Relaxed structures: InGa3As3N

A uniaxial stress strained InGa3As3N along [001]. Positive strain is tensile. Indices refer to the conventional cell of the ordered crystal (Pm). The atoms and the rest of the lattice relaxed, so that the only stress is the imposed one.

InGa3As3N (Pm), relaxed in N12 (VASP):
{"group": "Pm", "cell": {"a": 6.308, "b": 3.88, "c": 6.683, "beta": 90.17}, "sites": [["As", "1a", 0.3648, 0, 0.3197], ["As", "1a", 0.9006, 0, 0.6805], ["As", "1b", 0.8625, 0.5, 0.1515], ["Ga", "1a", 0.9816, 0, 0.33], ["Ga", "1b", 0.0599, 0.5, 0.8399], ["Ga", "1b", 0.4757, 0.5, 0.1247], ["In", "1a", 0.4812, 0, 0.7047], ["N", "1b", 0.3696, 0.5, 0.849]]}

InGa3As3N (Pm), relaxed in r2SCAN+D3(BJ)-ATM (our DFT code):
{"group": "Pm", "cell": {"a": 6.317, "b": 3.878, "c": 6.683, "beta": 90.27}, "sites": [["As", "1a", 0.3659, 0, 0.3192], ["As", "1a", 0.9, 0, 0.6798], ["As", "1b", 0.863, 0.5, 0.1521], ["Ga", "1a", 0.983, 0, 0.3301], ["Ga", "1b", 0.0581, 0.5, 0.8402], ["Ga", "1b", 0.4767, 0.5, 0.1244], ["In", "1a", 0.4805, 0, 0.7058], ["N", "1b", 0.3688, 0.5, 0.8483]]}

InGa3As3N (Pm), +1.2% uniaxial strain along [001], relaxed in r2SCAN (our DFT code):
{"group": "Pm", "cell": {"a": 6.327, "b": 3.878, "c": 6.788, "beta": 90.36}, "sites": [["As", "1a", 0.3669, 0, 0.3204], ["As", "1a", 0.9006, 0, 0.6773], ["As", "1b", 0.8635, 0.5, 0.1508], ["Ga", "1a", 0.9834, 0, 0.3297], ["Ga", "1b", 0.0571, 0.5, 0.8405], ["Ga", "1b", 0.4759, 0.5, 0.1243], ["In", "1a", 0.4802, 0, 0.7064], ["N", "1b", 0.3685, 0.5, 0.8505]]}

InGa3As3N (Pm), +1.2% uniaxial strain along [001], relaxed in PBEsol (our DFT code):
{"group": "Pm", "cell": {"a": 6.31, "b": 3.871, "c": 6.773, "beta": 90.26}, "sites": [["As", "1a", 0.367, 0, 0.3213], ["As", "1a", 0.9003, 0, 0.6781], ["As", "1b", 0.8631, 0.5, 0.1501], ["Ga", "1a", 0.9823, 0, 0.33], ["Ga", "1b", 0.058, 0.5, 0.8402], ["Ga", "1b", 0.4753, 0.5, 0.1239], ["In", "1a", 0.4804, 0, 0.7068], ["N", "1b", 0.3695, 0.5, 0.8495]]}

InGa3As3N (Pm), +1.2% uniaxial strain along [001], relaxed in r2SCAN+D3(BJ)-ATM (our DFT code):
{"group": "Pm", "cell": {"a": 6.305, "b": 3.864, "c": 6.764, "beta": 90.35}, "sites": [["As", "1a", 0.367, 0, 0.3207], ["As", "1a", 0.9003, 0, 0.6773], ["As", "1b", 0.8634, 0.5, 0.1507], ["Ga", "1a", 0.9834, 0, 0.3299], ["Ga", "1b", 0.0571, 0.5, 0.8404], ["Ga", "1b", 0.476, 0.5, 0.1244], ["In", "1a", 0.4801, 0, 0.7064], ["N", "1b", 0.3687, 0.5, 0.8503]]}

InGa3As3N (Pm), +1.2% uniaxial strain along [001], relaxed in HSE06 (our DFT code):
{"group": "Pm", "cell": {"a": 6.329, "b": 3.883, "c": 6.797, "beta": 90.31}, "sites": [["As", "1a", 0.367, 0, 0.3214], ["As", "1a", 0.9, 0, 0.6777], ["As", "1b", 0.8636, 0.5, 0.1504], ["Ga", "1a", 0.9826, 0, 0.3298], ["Ga", "1b", 0.0581, 0.5, 0.8402], ["Ga", "1b", 0.4752, 0.5, 0.1239], ["In", "1a", 0.4802, 0, 0.7067], ["N", "1b", 0.3693, 0.5, 0.8499]]}

InGa3As3N (Pm), +2.4% uniaxial strain along [001], relaxed in r2SCAN (our DFT code):
{"group": "Pm", "cell": {"a": 6.314, "b": 3.865, "c": 6.868, "beta": 90.42}, "sites": [["As", "1a", 0.368, 0, 0.3217], ["As", "1a", 0.901, 0, 0.6751], ["As", "1b", 0.8639, 0.5, 0.1495], ["Ga", "1a", 0.9838, 0, 0.3294], ["Ga", "1b", 0.0562, 0.5, 0.8407], ["Ga", "1b", 0.4751, 0.5, 0.1243], ["In", "1a", 0.4799, 0, 0.7071], ["N", "1b", 0.3683, 0.5, 0.8523]]}

InGa3As3N (Pm), +2.4% uniaxial strain along [001], relaxed in PBEsol (our DFT code):
{"group": "Pm", "cell": {"a": 6.296, "b": 3.857, "c": 6.853, "beta": 90.34}, "sites": [["As", "1a", 0.3683, 0, 0.3227], ["As", "1a", 0.9007, 0, 0.6756], ["As", "1b", 0.8636, 0.5, 0.1488], ["Ga", "1a", 0.9827, 0, 0.3296], ["Ga", "1b", 0.0569, 0.5, 0.8403], ["Ga", "1b", 0.4745, 0.5, 0.1239], ["In", "1a", 0.4801, 0, 0.7076], ["N", "1b", 0.3693, 0.5, 0.8514]]}

InGa3As3N (Pm), +2.4% uniaxial strain along [001], relaxed in r2SCAN+D3(BJ)-ATM (our DFT code):
{"group": "Pm", "cell": {"a": 6.292, "b": 3.85, "c": 6.844, "beta": 90.42}, "sites": [["As", "1a", 0.3682, 0, 0.3221], ["As", "1a", 0.9006, 0, 0.675], ["As", "1b", 0.8638, 0.5, 0.1493], ["Ga", "1a", 0.9837, 0, 0.3295], ["Ga", "1b", 0.0561, 0.5, 0.8405], ["Ga", "1b", 0.4752, 0.5, 0.1244], ["In", "1a", 0.4798, 0, 0.7071], ["N", "1b", 0.3685, 0.5, 0.8521]]}

InGa3As3N (Pm), +2.4% uniaxial strain along [001], relaxed in HSE06 (our DFT code):
{"group": "Pm", "cell": {"a": 6.316, "b": 3.869, "c": 6.877, "beta": 90.38}, "sites": [["As", "1a", 0.3681, 0, 0.3227], ["As", "1a", 0.9004, 0, 0.6755], ["As", "1b", 0.864, 0.5, 0.1491], ["Ga", "1a", 0.983, 0, 0.3295], ["Ga", "1b", 0.0571, 0.5, 0.8404], ["Ga", "1b", 0.4744, 0.5, 0.1238], ["In", "1a", 0.4799, 0, 0.7075], ["N", "1b", 0.3691, 0.5, 0.8516]]}

InGa3As3N (Pm), +3.6% uniaxial strain along [001], relaxed in r2SCAN (our DFT code):
{"group": "Pm", "cell": {"a": 6.3, "b": 3.853, "c": 6.949, "beta": 90.48}, "sites": [["As", "1a", 0.369, 0, 0.3228], ["As", "1a", 0.9014, 0, 0.673], ["As", "1b", 0.8642, 0.5, 0.1482], ["Ga", "1a", 0.9841, 0, 0.329], ["Ga", "1b", 0.0552, 0.5, 0.8408], ["Ga", "1b", 0.4743, 0.5, 0.1242], ["In", "1a", 0.4796, 0, 0.708], ["N", "1b", 0.3682, 0.5, 0.854]]}

InGa3As3N (Pm), +3.6% uniaxial strain along [001], relaxed in PBEsol (our DFT code):
{"group": "Pm", "cell": {"a": 6.282, "b": 3.844, "c": 6.933, "beta": 90.4}, "sites": [["As", "1a", 0.3696, 0, 0.324], ["As", "1a", 0.9011, 0, 0.6733], ["As", "1b", 0.8639, 0.5, 0.1475], ["Ga", "1a", 0.9832, 0, 0.3293], ["Ga", "1b", 0.0559, 0.5, 0.8404], ["Ga", "1b", 0.4736, 0.5, 0.1238], ["In", "1a", 0.4797, 0, 0.7086], ["N", "1b", 0.3691, 0.5, 0.8532]]}

InGa3As3N (Pm), +3.6% uniaxial strain along [001], relaxed in N12 (VASP):
{"group": "Pm", "cell": {"a": 6.269, "b": 3.842, "c": 6.923, "beta": 90.34}, "sites": [["As", "1a", 0.3676, 0, 0.3232], ["As", "1a", 0.9022, 0, 0.6739], ["As", "1b", 0.8635, 0.5, 0.1479], ["Ga", "1a", 0.9818, 0, 0.3294], ["Ga", "1b", 0.0577, 0.5, 0.8406], ["Ga", "1b", 0.4729, 0.5, 0.1244], ["In", "1a", 0.4806, 0, 0.7066], ["N", "1b", 0.3697, 0.5, 0.8539]]}

InGa3As3N (Pm), +3.6% uniaxial strain along [001], relaxed in r2SCAN+D3(BJ)-ATM (our DFT code):
{"group": "Pm", "cell": {"a": 6.279, "b": 3.838, "c": 6.924, "beta": 90.48}, "sites": [["As", "1a", 0.3693, 0, 0.3232], ["As", "1a", 0.901, 0, 0.6729], ["As", "1b", 0.8642, 0.5, 0.148], ["Ga", "1a", 0.984, 0, 0.3291], ["Ga", "1b", 0.0551, 0.5, 0.8406], ["Ga", "1b", 0.4744, 0.5, 0.1244], ["In", "1a", 0.4795, 0, 0.7079], ["N", "1b", 0.3684, 0.5, 0.8538]]}

InGa3As3N (Pm), +3.6% uniaxial strain along [001], relaxed in HSE06 (our DFT code):
{"group": "Pm", "cell": {"a": 6.304, "b": 3.856, "c": 6.958, "beta": 90.43}, "sites": [["As", "1a", 0.3693, 0, 0.3238], ["As", "1a", 0.9007, 0, 0.6734], ["As", "1b", 0.8643, 0.5, 0.1479], ["Ga", "1a", 0.9834, 0, 0.3294], ["Ga", "1b", 0.0563, 0.5, 0.8406], ["Ga", "1b", 0.4735, 0.5, 0.1235], ["In", "1a", 0.4795, 0, 0.7083], ["N", "1b", 0.369, 0.5, 0.8532]]}

InGa3As3N (Pm), +3.6% uniaxial strain along [001], other dimensions held, relaxed in r2SCAN (our DFT code):
{"group": "Pm", "cell": {"a": 6.339, "b": 3.892, "c": 6.948, "beta": 90.28}, "sites": [["As", "1a", 0.3682, 0, 0.3213], ["As", "1a", 0.902, 0, 0.6745], ["As", "1b", 0.8641, 0.5, 0.1496], ["Ga", "1a", 0.9838, 0, 0.329], ["Ga", "1b", 0.0558, 0.5, 0.841], ["Ga", "1b", 0.4744, 0.5, 0.1236], ["In", "1a", 0.4797, 0, 0.7076], ["N", "1b", 0.368, 0.5, 0.8533]]}

InGa3As3N (Pm), +3.6% uniaxial strain along [001], other dimensions held, relaxed in PBEsol (our DFT code):
{"group": "Pm", "cell": {"a": 6.323, "b": 3.886, "c": 6.933, "beta": 90.18}, "sites": [["As", "1a", 0.3686, 0, 0.3223], ["As", "1a", 0.9018, 0, 0.675], ["As", "1b", 0.8638, 0.5, 0.1491], ["Ga", "1a", 0.9828, 0, 0.3292], ["Ga", "1b", 0.0565, 0.5, 0.8407], ["Ga", "1b", 0.4738, 0.5, 0.1232], ["In", "1a", 0.4799, 0, 0.708], ["N", "1b", 0.3689, 0.5, 0.8525]]}

InGa3As3N (Pm), +3.6% uniaxial strain along [001], other dimensions held, relaxed in r2SCAN+D3(BJ)-ATM (our DFT code):
{"group": "Pm", "cell": {"a": 6.317, "b": 3.878, "c": 6.924, "beta": 90.28}, "sites": [["As", "1a", 0.3684, 0, 0.3216], ["As", "1a", 0.9016, 0, 0.6745], ["As", "1b", 0.8641, 0.5, 0.1495], ["Ga", "1a", 0.9838, 0, 0.3292], ["Ga", "1b", 0.0557, 0.5, 0.8409], ["Ga", "1b", 0.4745, 0.5, 0.1238], ["In", "1a", 0.4796, 0, 0.7074], ["N", "1b", 0.3682, 0.5, 0.8531]]}

InGa3As3N (Pm), +3.6% uniaxial strain along [001], other dimensions held, relaxed in HSE06 (our DFT code):
{"group": "Pm", "cell": {"a": 6.341, "b": 3.897, "c": 6.958, "beta": 90.24}, "sites": [["As", "1a", 0.3684, 0, 0.3222], ["As", "1a", 0.9013, 0, 0.6751], ["As", "1b", 0.8642, 0.5, 0.1494], ["Ga", "1a", 0.9832, 0, 0.3294], ["Ga", "1b", 0.0568, 0.5, 0.8408], ["Ga", "1b", 0.4736, 0.5, 0.1229], ["In", "1a", 0.4796, 0, 0.7078], ["N", "1b", 0.3688, 0.5, 0.8525]]}
